Relaxed structures: InGa4P4As

In InGa4P4As, one Ga atom in 12 (site 3 of 4) was replaced by Si, Zn or Sn. All runs used one cell of 30 atoms, in which the atoms and the lattice relaxed.

InGa4P4As (Cm), relaxed in r2SCAN:
{"group": "Cm", "cell": {"a": 13.064, "b": 3.942, "c": 9.683, "beta": 119.3}, "sites": [["As", "2a", 0.0116, 0, 0.2527], ["Ga", "2a", 0.1082, 0.5, 0.4114], ["Ga", "2a", 0.1973, 0, 0.7923], ["Ga", "2a", 0.4036, 0, 0.6084], ["Ga", "2a", 0.4952, 0.5, 0.9895], ["In", "2a", 0.2957, 0.5, 0.1997], ["P", "2a", 0.0992, 0.5, 0.6497], ["P", "2a", 0.1873, 0, 0.0288], ["P", "2a", 0.3057, 0.5, 0.4686], ["P", "2a", 0.3963, 0, 0.8489]]}

InGa4P4As (Cm), relaxed in r2SCAN+rVV10:
{"group": "Cm", "cell": {"a": 13.022, "b": 3.929, "c": 9.653, "beta": 119.3}, "sites": [["As", "2a", 0.0117, 0, 0.2526], ["Ga", "2a", 0.1082, 0.5, 0.4113], ["Ga", "2a", 0.1973, 0, 0.7922], ["Ga", "2a", 0.4036, 0, 0.6085], ["Ga", "2a", 0.4951, 0.5, 0.9894], ["In", "2a", 0.2957, 0.5, 0.1999], ["P", "2a", 0.0992, 0.5, 0.6496], ["P", "2a", 0.1873, 0, 0.0287], ["P", "2a", 0.3057, 0.5, 0.4688], ["P", "2a", 0.3963, 0, 0.849]]}

Si substituting for Ga (site 3 of 4) in InGa4P4As (Cm), 1 in 12, relaxed in r2SCAN:
30
Lattice="6.4856 -5.9545 -0.0079 6.4856 5.9545 -0.0079 -4.7271 0 8.4192" pbc="T T T"
Ga 6.493 -2.01 0.114
Ga -0.001 0 0.101
Ga 6.493 2.01 0.114
P 7.131 -3.988 1.272
P 7.067 0 1.322
P 7.131 3.988 1.272
Ga 2.981 -2.001 1.74
Ga 2.981 2.001 1.74
Ga 9.434 0 1.763
P 3.544 -3.975 2.943
P 3.627 0 2.942
P 3.544 3.975 2.943
Ga 5.896 -3.98 3.291
Si 5.91 0 3.301
Ga 5.896 3.98 3.291
P 6.461 -1.931 4.407
P 6.461 1.931 4.407
P 0.03 0 4.456
Ga 2.295 -3.995 4.946
Ga 2.295 3.995 4.946
Ga 2.327 0 4.964
As 2.764 -1.996 6.286
As 9.286 0 6.284
As 2.764 1.996 6.286
In 5.331 -1.973 6.711
In -1.11 0 6.725
In 5.331 1.973 6.711
P -0.536 -1.998 8.148
P -0.536 1.998 8.148
P 5.917 0 8.16

Si substituting for Ga (site 3 of 4) in InGa4P4As (Cm), 1 in 12, relaxed in PBEsol:
30
Lattice="6.4724 -5.9392 -0.0107 6.4724 5.9392 -0.0107 -4.7211 0 8.395" pbc="T T T"
Ga 6.48 -2.005 0.117
Ga -0.002 0 0.105
Ga 6.48 2.005 0.117
P 7.118 -3.978 1.269
P 7.055 0 1.314
P 7.118 3.978 1.269
Ga 2.975 -1.995 1.732
Ga 2.975 1.995 1.732
Ga 9.412 0 1.753
P 3.536 -3.964 2.93
P 3.613 0 2.927
P 3.536 3.964 2.93
Ga 5.88 -3.969 3.278
Si 5.892 0 3.287
Ga 5.88 3.969 3.278
P 6.446 -1.928 4.393
P 0.028 0 4.443
P 6.446 1.928 4.393
Ga 2.289 -3.986 4.928
Ga 2.322 0 4.944
Ga 2.289 3.986 4.928
As 2.754 -1.991 6.268
As 9.267 0 6.264
As 2.754 1.991 6.268
In 5.318 -1.967 6.685
In -1.106 0 6.704
In 5.318 1.967 6.685
P -0.538 -1.994 8.119
P 5.901 0 8.129
P -0.538 1.994 8.119

Si substituting for Ga (site 3 of 4) in InGa4P4As (Cm), 1 in 12, relaxed in r2SCAN+rVV10:
30
Lattice="6.4594 -5.9368 -0.0079 6.4594 5.9368 -0.0079 -4.708 0 8.3914" pbc="T T T"
Ga 6.469 -2.005 0.115
Ga -0.002 0 0.101
Ga 6.469 2.005 0.115
P 7.103 -3.977 1.267
P 7.038 0 1.315
P 7.103 3.977 1.267
Ga 2.968 -1.994 1.737
Ga 2.968 1.994 1.737
Ga 9.394 0 1.759
P 3.53 -3.962 2.933
P 3.612 0 2.932
P 3.53 3.962 2.933
Ga 5.872 -3.97 3.279
Si 5.887 0 3.291
Ga 5.872 3.97 3.279
P 6.435 -1.927 4.392
P 0.03 0 4.44
P 6.435 1.927 4.392
Ga 2.287 -3.983 4.931
Ga 2.32 0 4.948
Ga 2.287 3.983 4.931
As 2.75 -1.991 6.265
As 9.248 0 6.264
As 2.75 1.991 6.265
In 5.31 -1.969 6.687
In -1.103 0 6.704
In 5.31 1.969 6.687
P -0.534 -1.993 8.123
P 5.89 0 8.132
P -0.534 1.993 8.123

Zn substituting for Ga (site 3 of 4) in InGa4P4As (Cm), 1 in 12, relaxed in r2SCAN:
30
Lattice="6.5405 -5.8896 0.0167 6.5405 5.8896 0.0167 -4.7352 0 8.4333" pbc="T T T"
Ga 6.562 -1.939 0.114
Ga 0.018 0 0.092
Ga 6.562 1.939 0.114
P 7.177 -3.919 1.294
P 7.191 0 1.308
P 7.177 3.919 1.294
Ga 2.963 -1.945 1.778
Ga 9.503 0 1.766
Ga 2.963 1.945 1.778
P 3.587 -3.925 2.965
P 3.592 0 2.973
P 3.587 3.925 2.965
Ga 5.948 -3.914 3.338
Zn 5.932 0 3.324
Ga 5.948 3.914 3.338
P 6.57 -1.959 4.494
P 0.016 0 4.492
P 6.57 1.959 4.494
Ga 2.314 -3.912 4.967
Ga 2.326 0 4.953
Ga 2.314 3.912 4.967
As 2.868 -1.956 6.32
As 9.387 0 6.328
As 2.868 1.956 6.32
In 5.442 -1.971 6.751
In -1.128 0 6.756
In 5.442 1.971 6.751
P -0.503 -1.959 8.215
P 6.047 0 8.213
P -0.503 1.959 8.215

Zn substituting for Ga (site 3 of 4) in InGa4P4As (Cm), 1 in 12, relaxed in PBEsol:
30
Lattice="6.5208 -5.8707 0.0176 6.5208 5.8707 0.0176 -4.7198 0 8.4067" pbc="T T T"
Ga 6.542 -1.931 0.118
Ga 0.017 0 0.095
Ga 6.542 1.931 0.118
P 7.155 -3.906 1.293
P 7.164 0 1.315
P 7.155 3.906 1.293
Ga 2.952 -1.938 1.774
Ga 9.472 0 1.761
Ga 2.952 1.938 1.774
P 3.578 -3.912 2.954
P 3.591 0 2.963
P 3.578 3.912 2.954
Ga 5.929 -3.901 3.331
Zn 5.913 0 3.315
Ga 5.929 3.901 3.331
P 6.548 -1.944 4.476
P 0.016 0 4.479
P 6.548 1.944 4.476
Ga 2.307 -3.898 4.95
Ga 2.322 0 4.934
Ga 2.307 3.898 4.95
As 2.863 -1.949 6.303
As 9.361 0 6.31
As 2.863 1.949 6.303
In 5.431 -1.966 6.729
In -1.122 0 6.735
In 5.431 1.966 6.729
P -0.501 -1.954 8.188
P 6.028 0 8.186
P -0.501 1.954 8.188

Zn substituting for Ga (site 3 of 4) in InGa4P4As (Cm), 1 in 12, relaxed in r2SCAN+rVV10:
30
Lattice="6.5196 -5.8696 0.0173 6.5196 5.8696 0.0173 -4.7192 0 8.4067" pbc="T T T"
Ga 6.541 -1.932 0.115
Ga 0.019 0 0.092
Ga 6.541 1.932 0.115
P 7.155 -3.905 1.29
P 7.168 0 1.305
P 7.155 3.905 1.29
Ga 2.953 -1.938 1.774
Ga 9.472 0 1.763
Ga 2.953 1.938 1.774
P 3.577 -3.911 2.957
P 3.583 0 2.965
P 3.577 3.911 2.957
Ga 5.929 -3.901 3.327
Zn 5.912 0 3.313
Ga 5.929 3.901 3.327
P 6.549 -1.951 4.478
P 0.016 0 4.477
P 6.549 1.951 4.478
Ga 2.32 0 4.939
Ga 2.307 -3.898 4.953
Ga 2.307 3.898 4.953
As 2.859 -1.949 6.301
As 9.356 0 6.309
As 2.859 1.949 6.301
In 5.425 -1.965 6.729
In -1.125 0 6.734
In 5.425 1.965 6.729
P -0.5 -1.953 8.191
P 6.028 0 8.189
P -0.5 1.953 8.191

Sn substituting for Ga (site 3 of 4) in InGa4P4As (Cm), 1 in 12, relaxed in r2SCAN:
30
Lattice="6.5643 -5.9973 0.012 6.5643 5.9973 0.012 -4.7586 0 8.4657" pbc="T T T"
Ga 6.566 -2.02 0.078
Ga 0.035 0 0.087
Ga 6.566 2.02 0.078
P 7.268 0 1.175
P 7.196 -3.992 1.278
P 7.196 3.992 1.278
Ga 2.962 -2.027 1.754
Ga 9.589 0 1.769
Ga 2.962 2.027 1.754
P 3.437 0 2.941
P 3.599 -4.001 2.959
P 3.599 4.001 2.959
Ga 5.969 -4.046 3.318
Ga 5.969 4.046 3.318
Sn 5.97 0 3.379
P -0.004 0 4.511
P 6.63 -2.16 4.588
P 6.63 2.16 4.588
Ga 2.388 -3.979 4.997
Ga 2.3 0 5.02
Ga 2.388 3.979 4.997
As 2.875 -1.99 6.329
As 9.402 0 6.329
As 2.875 1.99 6.329
In 5.44 -2.012 6.847
In -1.155 0 6.785
In 5.44 2.012 6.847
P -0.525 -1.976 8.236
P 6.08 0 8.231
P -0.525 1.976 8.236

Sn substituting for Ga (site 3 of 4) in InGa4P4As (Cm), 1 in 12, relaxed in PBEsol:
30
Lattice="6.5493 -5.9623 0.0035 6.5493 5.9623 0.0035 -4.7586 0 8.4687" pbc="T T T"
Ga 6.552 -2.013 0.07
Ga 0.036 0 0.095
Ga 6.552 2.013 0.07
P 7.257 0 1.158
P 7.178 -3.97 1.278
P 7.178 3.97 1.278
Ga 2.956 -2.015 1.746
Ga 9.569 0 1.749
Ga 2.956 2.015 1.746
P 3.422 0 2.942
P 3.585 -3.979 2.954
P 3.585 3.979 2.954
Ga 5.947 -4.018 3.308
Sn 5.95 0 3.346
Ga 5.947 4.018 3.308
P -0.009 0 4.514
P 6.604 -2.133 4.582
P 6.604 2.133 4.582
Ga 2.376 -3.964 4.987
Ga 2.289 0 5.018
Ga 2.376 3.964 4.987
As 2.856 -1.984 6.327
As 9.376 0 6.326
As 2.856 1.984 6.327
In 5.418 -1.999 6.833
In -1.155 0 6.778
In 5.418 1.999 6.833
P -0.535 -1.964 8.233
P 6.057 0 8.22
P -0.535 1.964 8.233

Sn substituting for Ga (site 3 of 4) in InGa4P4As (Cm), 1 in 12, relaxed in r2SCAN+rVV10:
30
Lattice="6.5395 -5.9758 0.014 6.5395 5.9758 0.014 -4.738 0 8.4316" pbc="T T T"
Ga 6.54 -2.012 0.082
Ga 0.036 0 0.089
Ga 6.54 2.012 0.082
P 7.237 0 1.178
P 7.17 -3.978 1.273
P 7.17 3.978 1.273
Ga 2.953 -2.02 1.748
Ga 2.953 2.02 1.748
Ga 9.551 0 1.769
P 3.587 -3.987 2.948
P 3.428 0 2.93
P 3.587 3.987 2.948
Ga 5.946 -4.033 3.304
Ga 5.946 4.033 3.304
Sn 5.948 0 3.376
P -0.002 0 4.492
P 6.607 -2.155 4.569
P 6.607 2.155 4.569
Ga 2.382 -3.965 4.979
Ga 2.294 0 5.003
Ga 2.382 3.965 4.979
As 2.865 -1.983 6.307
As 9.366 0 6.307
As 2.865 1.983 6.307
In 5.421 -2.003 6.82
In -1.15 0 6.755
In 5.421 2.003 6.82
P -0.521 -1.969 8.201
P 6.059 0 8.203
P -0.521 1.969 8.201
